Relaxed structures: V13W3

In V13W3, one W atom in 6 (next to 12 V and 2 W) was replaced by Ti, Nb or Mo. All runs used one cell of 32 atoms, in which the atoms and the lattice relaxed.

V13W3 (Amm2), relaxed in r2SCAN:
{"group": "Amm2", "cell": {"a": 6.056, "b": 8.443, "c": 8.616}, "sites": [["V", "2a", 0, 0, 0.0001], ["V", "2a", 0, 0, 0.5068], ["V", "2b", 0.5, 0, 0.5057], ["V", "4c", 0.2485, 0, 0.751], ["V", "4d", 0, 0.248, 0.7532], ["V", "4e", 0.5, 0.2479, 0.7522], ["V", "8f", 0.2484, 0.2491, 0.5031], ["W", "2b", 0.5, 0, 0.9988], ["W", "4c", 0.2485, 0, 0.2551]]}

V13W3 (Amm2), relaxed in PBEsol:
{"group": "Amm2", "cell": {"a": 6.006, "b": 8.395, "c": 8.549}, "sites": [["V", "2a", 0, 0, 0.5073], ["V", "2a", 0, 0, 0.9997], ["V", "2b", 0.5, 0, 0.5061], ["V", "4c", 0.2482, 0, 0.7507], ["V", "4d", 0, 0.2475, 0.7532], ["V", "4e", 0.5, 0.2476, 0.7522], ["V", "8f", 0.2482, 0.2489, 0.5031], ["W", "2b", 0.5, 0, 0.9984], ["W", "4c", 0.2484, 0, 0.2554]]}

V13W3 (Amm2), relaxed in r2SCAN+SOC:
{"group": "Amm2", "cell": {"a": 6.048, "b": 8.446, "c": 8.613}, "sites": [["V", "2a", 0, 0, 0.0001], ["V", "2a", 0, 0, 0.5071], ["V", "2b", 0.5, 0, 0.5057], ["V", "4c", 0.2484, 0, 0.7508], ["V", "4d", 0, 0.2479, 0.7533], ["V", "4e", 0.5, 0.248, 0.7522], ["V", "8f", 0.2484, 0.2491, 0.5031], ["W", "2b", 0.5, 0, 0.9986], ["W", "4c", 0.2485, 0, 0.2552]]}

Ti substituting for W (next to 12 V and 2 W) in V13W3 (Amm2), 1 in 6, relaxed in r2SCAN:
{"group": "Imm2", "cell": {"a": 8.5, "b": 12.107, "c": 8.57}, "sites": [["Ti", "2b", 0, 0.5, 0.005], ["V", "2a", 0, 0, 0.4927], ["V", "2b", 0, 0.5, 0.4957], ["V", "4c", 0.2455, 0.5, 0.2443], ["V", "4c", 0.2494, 0.5, 0.7505], ["V", "4d", 0, 0.1258, 0.2481], ["V", "4d", 0, 0.2511, 0.4934], ["V", "4d", 0, 0.2527, 0.9993], ["V", "4d", 0, 0.3721, 0.2529], ["V", "8e", 0.2454, 0.1275, 0.4961], ["V", "8e", 0.2478, 0.2495, 0.2465], ["V", "8e", 0.2496, 0.3745, 0.4963], ["W", "2a", 0, 0, 0], ["W", "4d", 0, 0.1257, 0.7446], ["W", "4d", 0, 0.3741, 0.7452]]}

Ti substituting for W (next to 12 V and 2 W) in V13W3 (Amm2), 1 in 6, relaxed in PBEsol:
{"group": "Imm2", "cell": {"a": 8.448, "b": 12.014, "c": 8.497}, "sites": [["Ti", "2a", 0, 0, 0.9952], ["V", "2a", 0, 0, 0.505], ["V", "2b", 0, 0.5, 0.5076], ["V", "4c", 0.2454, 0, 0.7553], ["V", "4c", 0.2499, 0.5, 0.7498], ["V", "4d", 0, 0.1276, 0.7476], ["V", "4d", 0, 0.2476, 0.0001], ["V", "4d", 0, 0.2491, 0.507], ["V", "4d", 0, 0.3741, 0.7516], ["V", "8e", 0.2459, 0.3727, 0.5037], ["V", "8e", 0.2473, 0.2505, 0.7535], ["V", "8e", 0.2493, 0.1256, 0.5036], ["W", "2b", 0, 0.5, 0.9995], ["W", "4d", 0, 0.1258, 0.2547], ["W", "4d", 0, 0.3742, 0.2557]]}

Ti substituting for W (next to 12 V and 2 W) in V13W3 (Amm2), 1 in 6, relaxed in r2SCAN+SOC:
{"group": "Imm2", "cell": {"a": 8.488, "b": 12.098, "c": 8.579}, "sites": [["Ti", "2b", 0, 0.5, 0.0053], ["V", "2a", 0, 0, 0.4924], ["V", "2b", 0, 0.5, 0.4958], ["V", "4c", 0.2457, 0.5, 0.2442], ["V", "4c", 0.2498, 0.5, 0.7505], ["V", "4d", 0, 0.1258, 0.248], ["V", "4d", 0, 0.2512, 0.4933], ["V", "4d", 0, 0.2527, 0.9994], ["V", "4d", 0, 0.3724, 0.2531], ["V", "8e", 0.2453, 0.1279, 0.4961], ["V", "8e", 0.2477, 0.2494, 0.2464], ["V", "8e", 0.2497, 0.3747, 0.4964], ["W", "2a", 0, 0, 0.9999], ["W", "4d", 0, 0.1257, 0.7446], ["W", "4d", 0, 0.3742, 0.7454]]}

Nb substituting for W (next to 12 V and 2 W) in V13W3 (Amm2), 1 in 6, relaxed in r2SCAN:
{"group": "Imm2", "cell": {"a": 8.452, "b": 12.124, "c": 8.638}, "sites": [["Nb", "2a", 0, 0, 0.9967], ["V", "2a", 0, 0, 0.5051], ["V", "2b", 0, 0.5, 0.5062], ["V", "4c", 0.2482, 0.5, 0.7531], ["V", "4c", 0.2484, 0, 0.7511], ["V", "4d", 0, 0.1278, 0.747], ["V", "4d", 0, 0.2501, 0.5067], ["V", "4d", 0, 0.2506, 0.0004], ["V", "4d", 0, 0.3745, 0.752], ["V", "8e", 0.2464, 0.3727, 0.5041], ["V", "8e", 0.2481, 0.25, 0.7534], ["V", "8e", 0.2494, 0.1256, 0.5032], ["W", "2b", 0, 0.5, 0.9991], ["W", "4d", 0, 0.1264, 0.2566], ["W", "4d", 0, 0.3745, 0.2549]]}

Nb substituting for W (next to 12 V and 2 W) in V13W3 (Amm2), 1 in 6, relaxed in PBEsol:
{"group": "Imm2", "cell": {"a": 8.416, "b": 12.028, "c": 8.551}, "sites": [["Nb", "2b", 0, 0.5, 0.0033], ["V", "2a", 0, 0, 0.4935], ["V", "2b", 0, 0.5, 0.4943], ["V", "4c", 0.2474, 0, 0.2469], ["V", "4c", 0.2483, 0.5, 0.2491], ["V", "4d", 0, 0.1257, 0.2485], ["V", "4d", 0, 0.2493, 0.9999], ["V", "4d", 0, 0.25, 0.4929], ["V", "4d", 0, 0.3724, 0.2525], ["V", "8e", 0.2466, 0.1272, 0.4961], ["V", "8e", 0.2475, 0.25, 0.2466], ["V", "8e", 0.2494, 0.3743, 0.4967], ["W", "2a", 0, 0, 0.0013], ["W", "4d", 0, 0.1257, 0.7448], ["W", "4d", 0, 0.3737, 0.7434]]}

Nb substituting for W (next to 12 V and 2 W) in V13W3 (Amm2), 1 in 6, relaxed in r2SCAN+SOC:
{"group": "Imm2", "cell": {"a": 8.46, "b": 12.115, "c": 8.627}, "sites": [["Nb", "2b", 0, 0.5, 0.0033], ["V", "2a", 0, 0, 0.4938], ["V", "2b", 0, 0.5, 0.4948], ["V", "4c", 0.248, 0, 0.2468], ["V", "4c", 0.2486, 0.5, 0.249], ["V", "4d", 0, 0.1256, 0.2483], ["V", "4d", 0, 0.2494, 0.9996], ["V", "4d", 0, 0.2501, 0.4932], ["V", "4d", 0, 0.3723, 0.253], ["V", "8e", 0.2463, 0.1274, 0.496], ["V", "8e", 0.248, 0.25, 0.2465], ["V", "8e", 0.2494, 0.3743, 0.4967], ["W", "2a", 0, 0, 0.001], ["W", "4d", 0, 0.1256, 0.745], ["W", "4d", 0, 0.3736, 0.7434]]}

Mo substituting for W (next to 12 V and 2 W) in V13W3 (Amm2), 1 in 6, relaxed in r2SCAN:
{"group": "Imm2", "cell": {"a": 8.401, "b": 12.114, "c": 8.646}, "sites": [["Mo", "2b", 0, 0.5, 0.0014], ["V", "2a", 0, 0, 0.4944], ["V", "2b", 0, 0.5, 0.4939], ["V", "4c", 0.2474, 0, 0.2463], ["V", "4c", 0.2489, 0.5, 0.2494], ["V", "4d", 0, 0.1258, 0.2497], ["V", "4d", 0, 0.2489, 0.9999], ["V", "4d", 0, 0.2496, 0.4929], ["V", "4d", 0, 0.3745, 0.2486], ["V", "8e", 0.2481, 0.2501, 0.2468], ["V", "8e", 0.2486, 0.3753, 0.997], ["V", "8e", 0.2487, 0.3736, 0.4969], ["W", "2a", 0, 0, 0.0012], ["W", "4d", 0, 0.1258, 0.7443], ["W", "4d", 0, 0.3746, 0.7451]]}

Mo substituting for W (next to 12 V and 2 W) in V13W3 (Amm2), 1 in 6, relaxed in PBEsol:
{"group": "Imm2", "cell": {"a": 8.379, "b": 12.006, "c": 8.557}, "sites": [["Mo", "2b", 0, 0.5, 0.0018], ["V", "2a", 0, 0, 0.494], ["V", "2b", 0, 0.5, 0.4936], ["V", "4c", 0.247, 0, 0.2467], ["V", "4c", 0.2484, 0.5, 0.2491], ["V", "4d", 0, 0.126, 0.2498], ["V", "4d", 0, 0.2491, 0.0002], ["V", "4d", 0, 0.2498, 0.4926], ["V", "4d", 0, 0.3745, 0.2486], ["V", "8e", 0.2475, 0.2501, 0.2467], ["V", "8e", 0.2485, 0.3737, 0.4969], ["V", "8e", 0.2493, 0.375, 0.9969], ["W", "2a", 0, 0, 0.0017], ["W", "4d", 0, 0.126, 0.7442], ["W", "4d", 0, 0.3745, 0.7451]]}

Mo substituting for W (next to 12 V and 2 W) in V13W3 (Amm2), 1 in 6, relaxed in r2SCAN+SOC:
{"group": "Imm2", "cell": {"a": 8.42, "b": 12.094, "c": 8.631}, "sites": [["Mo", "2b", 0, 0.5, 0.0014], ["V", "2a", 0, 0, 0.4945], ["V", "2b", 0, 0.5, 0.4938], ["V", "4c", 0.2473, 0, 0.2462], ["V", "4c", 0.2489, 0.5, 0.2496], ["V", "4d", 0, 0.1258, 0.2499], ["V", "4d", 0, 0.2488, 0.9999], ["V", "4d", 0, 0.2497, 0.4928], ["V", "4d", 0, 0.3745, 0.2485], ["V", "8e", 0.2479, 0.2501, 0.2467], ["V", "8e", 0.2487, 0.3736, 0.4969], ["V", "8e", 0.2487, 0.3752, 0.997], ["W", "2a", 0, 0, 0.0014], ["W", "4d", 0, 0.1259, 0.7443], ["W", "4d", 0, 0.3745, 0.7451]]}
